Computed properties of Na2Sr2CS (P-6)

The starting structure is that of NaSrAs (P-62m), with As replaced by equal parts of C and S in one ordered arrangement.

Method
PBEsol: plane-wave DFT (VASP), gave the structure
HSE03: hybrid DFT (VASP), at the PBEsol geometry
SevenNet-l3i5+D3(BJ): machine-learned potential, relaxed for itself

Computing times, on virtual CPUs of a shared server
Method | k-points | One run
PBEsol (VASP) | 3×3×3 | 6.1 min on 1 CPU
HSE03 (VASP) | 2×2×1 | 5.6 min on 2 CPUs
SevenNet-l3i5+D3(BJ) | n/a | under 1 s on 1 CPU
One run is the wall time to compute the 18-atom cell from scratch, at fixed geometry with those k-points, plus any analysis of its bands, orbitals and charges, which differs between methods.

The formation energy's elemental references include diamond-cubic C and the S8 molecule.

Structure
data_Na2Sr2CS
_symmetry_space_group_name_H-M 'P-6'
_symmetry_Int_Tables_number 174
_cell_length_a 7.211
_cell_length_b 7.211
_cell_length_c 8.595
_cell_angle_alpha 90
_cell_angle_beta 90
_cell_angle_gamma 120
loop_
_atom_site_label
_atom_site_fract_x
_atom_site_fract_y
_atom_site_fract_z
C1 0 0 0.2514
C2 0.3333 0.6667 0.5
Na1 0.2352 0.0111 0
Na2 0.0085 0.2416 0.5
S1 0.6667 0.3333 0
S2 0.3333 0.6667 0
S3 0.6667 0.3333 0.5
Sr1 0.017 0.6192 0.2646

Properties
Band gap (eV): PBEsol gives 0.00, HSE03 gives 0.43
Formation energy (eV/atom): PBEsol gives −0.244, SevenNet-l3i5+D3(BJ) gives −0.390
Volume per atom (Å³): PBEsol gives 21.50, SevenNet-l3i5+D3(BJ) gives 21.08
Bulk modulus (GPa): SevenNet-l3i5+D3(BJ) gives 46

It has no band gap in PBEsol.

Stability
At 0 K, SevenNet-l3i5+D3(BJ) finds no imaginary vibration at the zone centre.